MnTaO2Se2 (Cmmm)

MnTaO2Se2 was built from VNbO2Se2 (Cmmm; itself made from VO2 by substitution) by replacing Nb by Ta, then replacing V by Mn.

VASP relaxed the cell in PBEsol, with PBE PAW potentials (O, Mn_pv, Se, Ta_pv), a 520 eV cutoff, Gaussian smearing of 0.1 eV.

Computing times, on virtual CPUs of a shared server
Method | k-points | One run
PBEsol (VASP) | 6×6×6 | 2.8 min on 16 CPUs
One run is the wall time to compute the 12-atom cell from scratch, at fixed geometry with those k-points, plus any analysis of its bands, orbitals and charges, which differs between methods.

A machine-learned potential finds that this structure, once disturbed, distorts and gains at least 20 meV per atom. The density of states is a broadened average over interpolated bands, and can be 20% or more from the value at the Fermi level itself. The formation energy's elemental references include antiferromagnetic fcc Mn. Bulk MnTaO2Se2 was computed with one antiparallel order, which can lower its symmetry. At its relaxed geometry under PBEsol, the parallel order ends about 30 meV per magnetic atom higher, and no other order was tried.

Orthorhombic, Cmmm (No. 65), with a = 7.097 Å, b = 8.832 Å, c = 3.101 Å
O 4h (0.178, 0, 1/2)
Mn 2c (0, 1/2, 1/2)
Se 4i (0, 0.291, 0)
Ta 2a (0, 0, 0)

Property | PBEsol
Formation energy (eV/atom) | −1.322
Volume per atom (Å³) | 16.20
Density of states within 0.4 eV of E_F (states/eV per atom) | 0.29

It has no band gap in PBEsol, and the states at the Fermi level are mainly Mn d and Se p. The machine-learned potential SevenNet-0 has no result, as it relaxes the parent to another structure.